Relaxed structures: RuNiPtAl

In RuNiPtAl, every Al atom was replaced by Ti, Ga or In. Each began in the structure of RuNiPtAl, and the atoms and the lattice relaxed within its symmetry.

RuNiPtTi (F-43m), spin-polarized, unstable to distortion according to a learned potential, relaxed in SOGGA (VASP):
{"group": "F-43m", "cell": {"a": 6.006}, "sites": [["Ni", "4a", 0, 0, 0], ["Pt", "4c", 0.25, 0.25, 0.25], ["Ru", "4b", 0, 0, 0.5], ["Ti", "4d", 0.25, 0.25, 0.75]]}

RuNiPtTi (F-43m), spin-polarized, unstable to distortion according to a learned potential, relaxed in r2SCAN (GPAW) (doubtful):
{"group": "F-43m", "cell": {"a": 6.079}, "sites": [["Ni", "4a", 0, 0, 0], ["Pt", "4c", 0.25, 0.25, 0.25], ["Ru", "4b", 0, 0, 0.5], ["Ti", "4d", 0.25, 0.25, 0.75]]}

RuNiPtGa (F-43m), unstable to distortion according to a learned potential, relaxed in SOGGA (VASP):
{"group": "F-43m", "cell": {"a": 5.963}, "sites": [["Ga", "4d", 0.25, 0.25, 0.75], ["Ni", "4a", 0, 0, 0], ["Pt", "4c", 0.25, 0.25, 0.25], ["Ru", "4b", 0, 0, 0.5]]}

RuNiPtGa (F-43m), unstable to distortion according to a learned potential, relaxed in r2SCAN (GPAW):
{"group": "F-43m", "cell": {"a": 6.011}, "sites": [["Ga", "4d", 0.25, 0.25, 0.75], ["Ni", "4a", 0, 0, 0], ["Pt", "4c", 0.25, 0.25, 0.25], ["Ru", "4b", 0, 0, 0.5]]}

RuNiPtIn (F-43m), spin-polarized, unstable to distortion according to a learned potential, relaxed in SOGGA (VASP):
{"group": "F-43m", "cell": {"a": 6.153}, "sites": [["In", "4d", 0.25, 0.25, 0.75], ["Ni", "4a", 0, 0, 0], ["Pt", "4c", 0.25, 0.25, 0.25], ["Ru", "4b", 0, 0, 0.5]]}

RuNiPtIn (F-43m), spin-polarized, unstable to distortion according to a learned potential, relaxed in r2SCAN (GPAW) (doubtful):
{"group": "F-43m", "cell": {"a": 6.225}, "sites": [["In", "4d", 0.25, 0.25, 0.75], ["Ni", "4a", 0, 0, 0], ["Pt", "4c", 0.25, 0.25, 0.25], ["Ru", "4b", 0, 0, 0.5]]}

RuNiPtGa (F-43m), held on the lattice of RuNiPtAl, spin-polarized, relaxed in PBEsol (VASP):
{"group": "F-43m", "cell": {"a": 5.974}, "sites": [["Ga", "4d", 0.25, 0.25, 0.75], ["Ni", "4a", 0, 0, 0], ["Pt", "4c", 0.25, 0.25, 0.25], ["Ru", "4b", 0, 0, 0.5]]}

RuNiPtGa (F-43m), held on the lattice of RuNiPtAl, spin-polarized, relaxed in SOGGA (VASP):
{"group": "F-43m", "cell": {"a": 5.957}, "sites": [["Ga", "4d", 0.25, 0.25, 0.75], ["Ni", "4a", 0, 0, 0], ["Pt", "4c", 0.25, 0.25, 0.25], ["Ru", "4b", 0, 0, 0.5]]}

RuNiPtGa (F-43m), held on the lattice of RuNiPtAl, spin-polarized, relaxed in r2SCAN (GPAW) (doubtful):
{"group": "F-43m", "cell": {"a": 6.004}, "sites": [["Ga", "4d", 0.25, 0.25, 0.75], ["Ni", "4a", 0, 0, 0], ["Pt", "4c", 0.25, 0.25, 0.25], ["Ru", "4b", 0, 0, 0.5]]}
